Relaxed structures: ZnInAlO4

Shear strain was applied to ZnInAlO4 between [100] and [001]. The strain is the decrease of the right angle between them, in hundredths of a radian. Indices refer to the conventional cell of the ordered crystal (Imma). On the cubic axes of the simpler crystal in which Al and In aren't told apart, [001] is of the type <100> and [100] is of the type <110>. Only the atoms relaxed in the strained cells.

ZnInAlO4 (Imma), +1.12% shear strain between [100] and [001], relaxed in r2SCAN (VASP):
{"group": "C2/m", "cell": {"a": 10.366, "b": 6.127, "c": 5.907, "beta": 124.1}, "sites": [["Al", "2b", 0, 0.5, 0], ["Al", "2d", 0, 0.5, 0.5], ["In", "4e", 0.25, 0.25, 0], ["O", "4i", 0.2225, 0.5, 0.7248], ["O", "4i", 0.2227, 0.5, 0.2196], ["O", "8j", 0.0006, 0.2852, 0.2506], ["Zn", "4i", 0.1267, 0, 0.3783]]}

ZnInAlO4 (Imma), +1.12% shear strain between [100] and [001], relaxed in PBE (VASP):
{"group": "C2/m", "cell": {"a": 10.489, "b": 6.199, "c": 5.987, "beta": 124.16}, "sites": [["Al", "2b", 0, 0.5, 0], ["Al", "2d", 0, 0.5, 0.5], ["In", "4e", 0.25, 0.25, 0], ["O", "4i", 0.2224, 0.5, 0.7253], ["O", "4i", 0.2225, 0.5, 0.2188], ["O", "8j", 0.0006, 0.2857, 0.2505], ["Zn", "4i", 0.1273, 0, 0.3788]]}

ZnInAlO4 (Imma), +2.25% shear strain between [100] and [001], relaxed in r2SCAN (VASP):
{"group": "C2/m", "cell": {"a": 10.311, "b": 6.127, "c": 5.907, "beta": 123.65}, "sites": [["Al", "2b", 0, 0.5, 0], ["Al", "2d", 0, 0.5, 0.5], ["In", "4e", 0.25, 0.25, 0], ["O", "4i", 0.2223, 0.5, 0.7243], ["O", "4i", 0.2228, 0.5, 0.2193], ["O", "8j", 0.0007, 0.2852, 0.2505], ["Zn", "4i", 0.1268, 0, 0.3797]]}

ZnInAlO4 (Imma), +2.25% shear strain between [100] and [001], relaxed in PBE (VASP):
{"group": "C2/m", "cell": {"a": 10.434, "b": 6.199, "c": 5.987, "beta": 123.72}, "sites": [["Al", "2b", 0, 0.5, 0], ["Al", "2d", 0, 0.5, 0.5], ["In", "4e", 0.25, 0.25, 0], ["O", "4i", 0.2223, 0.5, 0.7248], ["O", "4i", 0.2226, 0.5, 0.2184], ["O", "8j", 0.0006, 0.2857, 0.2505], ["Zn", "4i", 0.1272, 0, 0.3803]]}

ZnInAlO4 (Imma), +3.38% shear strain between [100] and [001], relaxed in r2SCAN (VASP):
{"group": "C2/m", "cell": {"a": 10.257, "b": 6.127, "c": 5.908, "beta": 123.21}, "sites": [["Al", "2b", 0, 0.5, 0], ["Al", "2d", 0, 0.5, 0.5], ["In", "4e", 0.25, 0.25, 0], ["O", "4i", 0.2223, 0.5, 0.7238], ["O", "4i", 0.2229, 0.5, 0.219], ["O", "8j", 0.0007, 0.2852, 0.2504], ["Zn", "4i", 0.1266, 0, 0.3812]]}

ZnInAlO4 (Imma), +3.38% shear strain between [100] and [001], relaxed in PBE (VASP):
{"group": "C2/m", "cell": {"a": 10.378, "b": 6.199, "c": 5.988, "beta": 123.28}, "sites": [["Al", "2b", 0, 0.5, 0], ["Al", "2d", 0, 0.5, 0.5], ["In", "4e", 0.25, 0.25, 0], ["O", "4i", 0.2222, 0.5, 0.7243], ["O", "4i", 0.2227, 0.5, 0.2181], ["O", "8j", 0.0006, 0.2856, 0.2504], ["Zn", "4i", 0.1271, 0, 0.3817]]}
